Relaxed structures: ZrTiCu2

Biaxial strain was applied to ZrTiCu2 in the (001) plane. Positive strain is tensile. The atoms and the rest of the lattice relaxed, so that the only stress is the imposed one.

ZrTiCu2 (P4mm), -0.5% biaxial strain in the (001) plane, spin-polarized, relaxed in PBEsol (VASP):
{"group": "P4mm", "cell": {"a": 4.367, "c": 9.691}, "sites": [["Cu", "2c", 0, 0.5, 0.3224], ["Cu", "2c", 0, 0.5, 0.6944], ["Cu", "2c", 0, 0.5, 0.9834], ["Ti", "1a", 0, 0, 0.8356], ["Ti", "1b", 0.5, 0.5, 0.1562], ["Ti", "1b", 0.5, 0.5, 0.8401], ["Zr", "1a", 0, 0, 0.1574], ["Zr", "1a", 0, 0, 0.5074], ["Zr", "1b", 0.5, 0.5, 0.5028]]}

ZrTiCu2 (P4mm), +0.5% biaxial strain in the (001) plane, spin-polarized, relaxed in PBEsol (VASP):
{"group": "P4mm", "cell": {"a": 4.411, "c": 9.524}, "sites": [["Cu", "2c", 0, 0.5, 0.3215], ["Cu", "2c", 0, 0.5, 0.6935], ["Cu", "2c", 0, 0.5, 0.9852], ["Ti", "1a", 0, 0, 0.8353], ["Ti", "1b", 0.5, 0.5, 0.1571], ["Ti", "1b", 0.5, 0.5, 0.8402], ["Zr", "1a", 0, 0, 0.1578], ["Zr", "1a", 0, 0, 0.507], ["Zr", "1b", 0.5, 0.5, 0.5023]]}

ZrTiCu2 (P4mm), +1% biaxial strain in the (001) plane, spin-polarized, relaxed in PBEsol (VASP):
{"group": "P4mm", "cell": {"a": 4.433, "c": 9.45}, "sites": [["Cu", "2c", 0, 0.5, 0.3211], ["Cu", "2c", 0, 0.5, 0.6932], ["Cu", "2c", 0, 0.5, 0.9859], ["Ti", "1a", 0, 0, 0.8351], ["Ti", "1b", 0.5, 0.5, 0.1574], ["Ti", "1b", 0.5, 0.5, 0.8403], ["Zr", "1a", 0, 0, 0.1579], ["Zr", "1a", 0, 0, 0.5068], ["Zr", "1b", 0.5, 0.5, 0.5022]]}

ZrTiCu2 (P4mm), +1% biaxial strain in the (001) plane, other dimensions held, spin-polarized, relaxed in PBEsol (VASP):
{"group": "P4mm", "cell": {"a": 4.433, "c": 9.604}, "sites": [["Cu", "2c", 0, 0.5, 0.3216], ["Cu", "2c", 0, 0.5, 0.6935], ["Cu", "2c", 0, 0.5, 0.9851], ["Ti", "1a", 0, 0, 0.8353], ["Ti", "1b", 0.5, 0.5, 0.157], ["Ti", "1b", 0.5, 0.5, 0.8401], ["Zr", "1a", 0, 0, 0.1578], ["Zr", "1a", 0, 0, 0.507], ["Zr", "1b", 0.5, 0.5, 0.5022]]}
